Relaxed structures: TaWCo6

In TaWCo6, a fraction x of the Ta atoms was replaced by Nb. Every composition used one cell of 16 atoms with 2 of these sites, and the atoms and the lattice relaxed.

TaWCo6 (Pmm2), spin-polarized, relaxed in r2SCAN (doubtful):
{"group": "Pmm2", "cell": {"a": 4.182, "b": 5.005, "c": 4.527}, "sites": [["Co", "1b", 0, 0.5, 0.9826], ["Co", "1c", 0.5, 0, 0.3451], ["Co", "2g", 0, 0.2585, 0.5067], ["Co", "2h", 0.5, 0.2514, 0.8084], ["Ta", "1a", 0, 0, 0.0167], ["W", "1d", 0.5, 0.5, 0.2973]]}

TaNbW2Co12 (Fmm2), spin-polarized, relaxed in r2SCAN (doubtful):
{"group": "Fmm2", "cell": {"a": 8.374, "b": 10.003, "c": 9.063}, "sites": [["Co", "8c", 0, 0.1294, 0.7462], ["Co", "8c", 0, 0.1297, 0.2467], ["Co", "8c", 0, 0.2498, 0.0087], ["Co", "8d", 0.2497, 0, 0.3272], ["Co", "16e", 0.2498, 0.1258, 0.596], ["Nb", "4a", 0, 0, 0.9915], ["Ta", "4a", 0, 0, 0.4913], ["W", "8b", 0.25, 0.25, 0.3518]]}

NbWCo6 (Pmm2), spin-polarized, relaxed in PBEsol:
{"group": "Pmm2", "cell": {"a": 4.052, "b": 5.081, "c": 4.439}, "sites": [["Co", "1b", 0, 0.5, 0.9752], ["Co", "1c", 0.5, 0, 0.3533], ["Co", "2g", 0, 0.2511, 0.4951], ["Co", "2h", 0.5, 0.2577, 0.8186], ["Nb", "1a", 0, 0, 0.9993], ["W", "1d", 0.5, 0.5, 0.3165]]}

NbWCo6 (Pmm2), spin-polarized, relaxed in r2SCAN (doubtful):
{"group": "Pmm2", "cell": {"a": 4.191, "b": 4.999, "c": 4.536}, "sites": [["Co", "1b", 0, 0.5, 0.9825], ["Co", "1c", 0.5, 0, 0.3459], ["Co", "2g", 0, 0.2598, 0.5072], ["Co", "2h", 0.5, 0.2518, 0.8079], ["Nb", "1a", 0, 0, 0.0175], ["W", "1d", 0.5, 0.5, 0.2957]]}
